Relaxed structures: RbKNa2Se2

In RbKNa2Se2, a fraction x of the Se atoms was replaced by S. Every composition used one cell of 12 atoms with 4 of these sites, and the atoms and the lattice relaxed.

Rb2K2Na4Se3S (I4mm), relaxed in PBEsol:
{"group": "I4mm", "cell": {"a": 6.689, "c": 15.38}, "sites": [["K", "4b", 0, 0.5, 0.1492], ["Na", "8c", 0.2468, 0.2468, 0.3222], ["Rb", "2a", 0, 0, 0.0046], ["Rb", "2a", 0, 0, 0.4983], ["S", "2a", 0, 0, 0.22], ["Se", "2a", 0, 0, 0.7144], ["Se", "4b", 0, 0.5, 0.4326]]}

RbKNa2SeS (Imm2), relaxed in PBEsol:
{"group": "Imm2", "cell": {"a": 6.619, "b": 6.639, "c": 15.233}, "sites": [["K", "2b", 0, 0.5, 0.3497], ["K", "2b", 0, 0.5, 0.8544], ["Na", "8e", 0.2498, 0.2562, 0.176], ["Rb", "2a", 0, 0, 0.5029], ["Rb", "2a", 0, 0, 0.9964], ["S", "2a", 0, 0, 0.7802], ["S", "2b", 0, 0.5, 0.0708], ["Se", "2a", 0, 0, 0.2858], ["Se", "2b", 0, 0.5, 0.566]]}

Rb2K2Na4SeS3 (I4mm), relaxed in PBEsol:
{"group": "I4mm", "cell": {"a": 6.573, "c": 15.07}, "sites": [["K", "2a", 0, 0, 0.1466], ["K", "2a", 0, 0, 0.6513], ["Na", "8c", 0.2469, 0.2469, 0.8222], ["Rb", "4b", 0, 0.5, 0.0021], ["S", "2a", 0, 0, 0.9293], ["S", "4b", 0, 0.5, 0.2178], ["Se", "2a", 0, 0, 0.434]]}
